Relaxed structures: K3InCl6

Hydrostatic pressure was applied to K3InCl6. The atoms and the lattice relaxed at each pressure.

K3InCl6 (Fm-3m), unstable to distortion according to a learned potential, relaxed in r2SCAN (VASP):
{"group": "Fm-3m", "cell": {"a": 10.836}, "sites": [["Cl", "24e", 0, 0, 0.2315], ["In", "4a", 0, 0, 0], ["K", "4b", 0, 0, 0.5], ["K", "8c", 0.25, 0.25, 0.25]]}

K3InCl6 (Fm-3m), unstable to distortion according to a learned potential, relaxed in PBEsol (VASP):
{"group": "Fm-3m", "cell": {"a": 10.786}, "sites": [["Cl", "24e", 0, 0, 0.2318], ["In", "4a", 0, 0, 0], ["K", "4b", 0, 0, 0.5], ["K", "8c", 0.25, 0.25, 0.25]]}

K3InCl6 (Fm-3m), unstable to distortion according to a learned potential, relaxed in LDA (CP2K):
{"group": "Fm-3m", "cell": {"a": 10.562}, "sites": [["Cl", "24e", 0, 0, 0.2345], ["In", "4a", 0, 0, 0], ["K", "4b", 0, 0, 0.5], ["K", "8c", 0.25, 0.25, 0.25]]}

K3InCl6 (Fm-3m), at 1.5 GPa, relaxed in r2SCAN (VASP):
{"group": "Fm-3m", "cell": {"a": 10.614}, "sites": [["Cl", "24e", 0, 0, 0.234], ["In", "4a", 0, 0, 0], ["K", "4b", 0, 0, 0.5], ["K", "8c", 0.25, 0.25, 0.25]]}

K3InCl6 (Fm-3m), at 1.5 GPa, relaxed in PBEsol (VASP):
{"group": "Fm-3m", "cell": {"a": 10.555}, "sites": [["Cl", "24e", 0, 0, 0.2344], ["In", "4a", 0, 0, 0], ["K", "4b", 0, 0, 0.5], ["K", "8c", 0.25, 0.25, 0.25]]}

K3InCl6 (Fm-3m), at 1.5 GPa, relaxed in LDA (CP2K):
{"group": "Fm-3m", "cell": {"a": 10.376}, "sites": [["Cl", "24e", 0, 0, 0.2365], ["In", "4a", 0, 0, 0], ["K", "4b", 0, 0, 0.5], ["K", "8c", 0.25, 0.25, 0.25]]}

K3InCl6 (Fm-3m), at 3 GPa, relaxed in r2SCAN (VASP):
{"group": "Fm-3m", "cell": {"a": 10.449}, "sites": [["Cl", "24e", 0, 0, 0.2357], ["In", "4a", 0, 0, 0], ["K", "4b", 0, 0, 0.5], ["K", "8c", 0.25, 0.25, 0.25]]}

K3InCl6 (Fm-3m), at 3 GPa, relaxed in PBEsol (VASP):
{"group": "Fm-3m", "cell": {"a": 10.384}, "sites": [["Cl", "24e", 0, 0, 0.2362], ["In", "4a", 0, 0, 0], ["K", "4b", 0, 0, 0.5], ["K", "8c", 0.25, 0.25, 0.25]]}

K3InCl6 (Fm-3m), at 3 GPa, relaxed in LDA (CP2K):
{"group": "Fm-3m", "cell": {"a": 10.232}, "sites": [["Cl", "24e", 0, 0, 0.2379], ["In", "4a", 0, 0, 0], ["K", "4b", 0, 0, 0.5], ["K", "8c", 0.25, 0.25, 0.25]]}

K3InCl6 (Fm-3m), at 4.5 GPa, relaxed in r2SCAN (VASP):
{"group": "Fm-3m", "cell": {"a": 10.316}, "sites": [["Cl", "24e", 0, 0, 0.2369], ["In", "4a", 0, 0, 0], ["K", "4b", 0, 0, 0.5], ["K", "8c", 0.25, 0.25, 0.25]]}

K3InCl6 (Fm-3m), at 4.5 GPa, relaxed in PBEsol (VASP):
{"group": "Fm-3m", "cell": {"a": 10.249}, "sites": [["Cl", "24e", 0, 0, 0.2375], ["In", "4a", 0, 0, 0], ["K", "4b", 0, 0, 0.5], ["K", "8c", 0.25, 0.25, 0.25]]}

K3InCl6 (Fm-3m), at 4.5 GPa, relaxed in LDA (CP2K):
{"group": "Fm-3m", "cell": {"a": 10.114}, "sites": [["Cl", "24e", 0, 0, 0.2391], ["In", "4a", 0, 0, 0], ["K", "4b", 0, 0, 0.5], ["K", "8c", 0.25, 0.25, 0.25]]}
